Relaxed structures: Cs2TaOCl5

One point defect at a time was put into Cs2TaOCl5: O vacancy; Cl vacancy (site 2 of 2); Cs vacancy. The perfect cell has 36 atoms. Its lattice was held, and the atoms relaxed.

Cs2TaOCl5 (I4mm), relaxed in r2SCAN:
{"group": "I4mm", "cell": {"a": 7.105, "c": 10.849}, "sites": [["Cl", "2a", 0, 0, 0.4746], ["Cl", "8c", 0.2388, 0.2388, 0.2511], ["Cs", "4b", 0, 0.5, 0.0004], ["O", "2a", 0, 0, 0.0703], ["Ta", "2a", 0, 0, 0.2305]]}

A neutral O vacancy in Cs2TaOCl5 (I4mm), 36-atom cell, spin-polarized, relaxed in r2SCAN:
35
Lattice="-7.105 -7.105 0 -7.105 7.105 0 -7.105 0 -10.8495" pbc="T T T"
O -14.21 0 -10.075
Cl -8.654 1.549 -8.682
Cl -12.661 5.556 -8.682
Ta -14.21 0 -8.327
Cl -15.917 -1.707 -8.095
Cl -12.51 -1.7 -8.099
Cl -15.909 1.699 -8.099
Cl -12.503 1.707 -8.095
Cl -12.486 -5.382 -7.961
Cl -8.828 -1.724 -7.961
Ta -7.105 0 -7.849
Cl -14.21 0 -5.67
Cl -7.105 0 -5.512
Cs -10.559 -7.028 -5.391
Cs -7.182 -3.651 -5.391
Cs -14.132 -3.454 -5.391
Cs -10.756 -0.078 -5.391
O -10.657 3.552 -4.734
O -10.657 -3.553 -4.622
Ta -10.657 3.552 -2.995
Ta -10.657 -3.553 -2.88
Cl -5.261 -1.844 -2.797
Cl -8.949 1.844 -2.797
Cl -8.947 -1.842 -2.699
Cl -5.263 1.842 -2.699
Cl -12.355 1.855 -2.726
Cl -8.96 5.25 -2.726
Cl -8.954 -5.256 -2.638
Cl -12.36 -1.85 -2.638
Cl -10.657 3.552 -0.332
Cl -10.657 -3.553 -0.246
Cs -7.052 -3.321 -0.041
Cs -3.784 -0.053 -0.041
Cs -10.426 0.053 -0.041
Cs -7.158 3.321 -0.041

A neutral O vacancy in Cs2TaOCl5 (I4mm), 36-atom cell, spin-polarized, relaxed in PBEsol:
35
Lattice="-7.0059 -7.0059 0 -7.0059 7.0059 0 -7.0059 0 -10.7298" pbc="T T T"
O -14.012 0 -9.997
Cl -8.515 1.509 -8.668
Cl -12.502 5.496 -8.668
Ta -14.012 0 -8.238
Cl -15.707 -1.696 -8.003
Cl -12.321 -1.691 -8.009
Cl -15.702 1.69 -8.009
Cl -12.316 1.696 -8.003
Cl -12.311 -5.306 -7.815
Cl -8.706 -1.7 -7.815
Ta -7.006 0 -7.769
Cl -14.012 0 -5.607
Cl -7.006 0 -5.451
Cs -10.39 -6.919 -5.282
Cs -7.093 -3.622 -5.282
Cs -13.925 -3.384 -5.282
Cs -10.628 -0.087 -5.282
O -10.509 3.503 -4.715
O -10.509 -3.503 -4.594
Ta -10.509 3.503 -2.967
Ta -10.509 -3.503 -2.841
Cl -5.206 -1.8 -2.771
Cl -8.806 1.8 -2.771
Cl -8.804 -1.799 -2.665
Cl -12.199 1.812 -2.682
Cl -5.207 1.798 -2.665
Cl -8.818 5.193 -2.682
Cl -8.813 -5.199 -2.588
Cl -12.204 -1.808 -2.588
Cl -10.509 3.503 -0.321
Cl -10.509 -3.503 -0.227
Cs -6.95 -3.245 -0.078
Cs -3.761 -0.056 -0.078
Cs -10.251 0.056 -0.078
Cs -7.062 3.245 -0.078

A neutral Cl vacancy (site 2 of 2) in Cs2TaOCl5 (I4mm), 36-atom cell, spin-polarized, relaxed in r2SCAN:
35
Lattice="-7.105 -7.105 0 -7.105 7.105 0 -7.105 0 -10.8495" pbc="T T T"
Cs -14.274 -3.624 -10.797
Cs -17.834 -0.064 -10.797
O -14.206 0.004 -10.075
O -13.362 -6.257 -9.453
Cl -8.728 -1.623 -8.895
Ta -14.237 -0.027 -8.333
Ta -7.123 -0.018 -8.216
Cl -12.557 -1.757 -8.099
Cl -15.939 -1.729 -8.126
Cl -15.967 1.653 -8.099
Cl -12.547 1.663 -8.085
Cl -8.924 1.605 -8.022
Cl -12.605 5.286 -8.022
Cl -6.777 0.328 -5.855
Cl -14.212 -0.002 -5.675
Cs -7.163 -3.615 -5.403
Cs -10.72 -0.058 -5.403
Cs -7.316 3.688 -5.341
Cs -10.522 6.894 -5.341
O -10.54 -3.435 -4.714
O -10.596 3.614 -4.636
Ta -10.637 -3.532 -2.979
Cl -5.245 1.86 -2.901
Ta -10.695 3.515 -2.897
Cl -12.395 1.815 -2.789
Cl -8.973 -5.266 -2.731
Cl -12.371 -1.868 -2.731
Cl -5.317 -1.899 -2.719
Cl -9.004 1.788 -2.719
Cl -8.945 -1.84 -2.648
Cl -8.995 5.215 -2.542
Cl -10.713 -3.608 -0.329
Cl -10.755 3.455 -0.276
Cs -3.881 0.008 -0.096
Cs -7.097 3.224 -0.096

A neutral Cl vacancy (site 2 of 2) in Cs2TaOCl5 (I4mm), 36-atom cell, spin-polarized, relaxed in PBEsol:
35
Lattice="-7.0059 -7.0059 0 -7.0059 7.0059 0 -7.0059 0 -10.7298" pbc="T T T"
Cs -14.074 -3.549 -10.692
Cs -17.56 -0.062 -10.692
O -14.003 0.008 -9.993
O -13.161 -6.155 -9.358
Cl -8.59 -1.585 -8.927
Ta -14.035 -0.024 -8.24
Ta -7.031 -0.025 -8.134
Cl -15.733 -1.721 -8.027
Cl -12.365 -1.747 -7.999
Cl -15.758 1.647 -7.999
Cl -12.353 1.659 -7.987
Cl -8.821 1.553 -7.909
Cl -12.458 5.191 -7.909
Cl -6.628 0.378 -5.817
Cl -14.013 -0.001 -5.603
Cs -7.088 -3.606 -5.298
Cs -10.612 -0.082 -5.298
Cs -7.234 3.662 -5.252
Cs -10.349 6.777 -5.252
O -10.352 -3.346 -4.677
O -10.426 3.586 -4.616
Ta -10.481 -3.475 -2.936
Cl -5.182 1.824 -2.893
Ta -10.544 3.468 -2.869
Cl -12.238 1.774 -2.764
Cl -8.834 -5.21 -2.677
Cl -5.266 -1.861 -2.697
Cl -12.216 -1.828 -2.677
Cl -8.867 1.74 -2.697
Cl -8.799 -1.793 -2.573
Cl -8.855 5.157 -2.488
Cl -10.572 -3.566 -0.308
Cl -10.611 3.401 -0.27
Cs -3.882 0.004 -0.132
Cs -7.002 3.124 -0.132

A neutral Cs vacancy in Cs2TaOCl5 (I4mm), 36-atom cell, spin-polarized, relaxed in r2SCAN:
{"group": "Fmm2", "cell": {"a": 14.21, "b": 14.21, "c": 21.699}, "sites": [["Cl", "8c", 0, 0.2446, 0.7632], ["Cl", "8d", 0.2485, 0, 0.0108], ["Cl", "16e", 0.1184, 0.1283, 0.8745], ["Cl", "16e", 0.1191, 0.1345, 0.3751], ["Cl", "16e", 0.1271, 0.1194, 0.619], ["Cl", "16e", 0.1359, 0.1188, 0.127], ["Cs", "4a", 0, 0, 0.0046], ["Cs", "4a", 0, 0, 0.4962], ["Cs", "4a", 0, 0, 0.747], ["Cs", "8b", 0.25, 0.25, 0.0003], ["Cs", "8b", 0.25, 0.25, 0.2499], ["O", "8c", 0, 0.2462, 0.9673], ["O", "8d", 0.232, 0, 0.7149], ["Ta", "8c", 0, 0.2487, 0.8873], ["Ta", "8d", 0.2458, 0, 0.6357]]}

A neutral Cs vacancy in Cs2TaOCl5 (I4mm), 36-atom cell, spin-polarized, relaxed in PBEsol:
{"group": "Fmm2", "cell": {"a": 14.012, "b": 14.012, "c": 21.46}, "sites": [["Cl", "8c", 0, 0.2433, 0.7638], ["Cl", "8d", 0.2482, 0, 0.0105], ["Cl", "16e", 0.1198, 0.1262, 0.8742], ["Cl", "16e", 0.1201, 0.1344, 0.3757], ["Cl", "16e", 0.1255, 0.1205, 0.6175], ["Cl", "16e", 0.1356, 0.1199, 0.127], ["Cs", "4a", 0, 0, 0.0051], ["Cs", "4a", 0, 0, 0.4956], ["Cs", "4a", 0, 0, 0.7467], ["Cs", "8b", 0.25, 0.25, 0.0003], ["Cs", "8b", 0.25, 0.25, 0.2505], ["O", "8c", 0, 0.2434, 0.9687], ["O", "8d", 0.2292, 0, 0.7156], ["Ta", "8c", 0, 0.2472, 0.8874], ["Ta", "8d", 0.2448, 0, 0.6351]]}
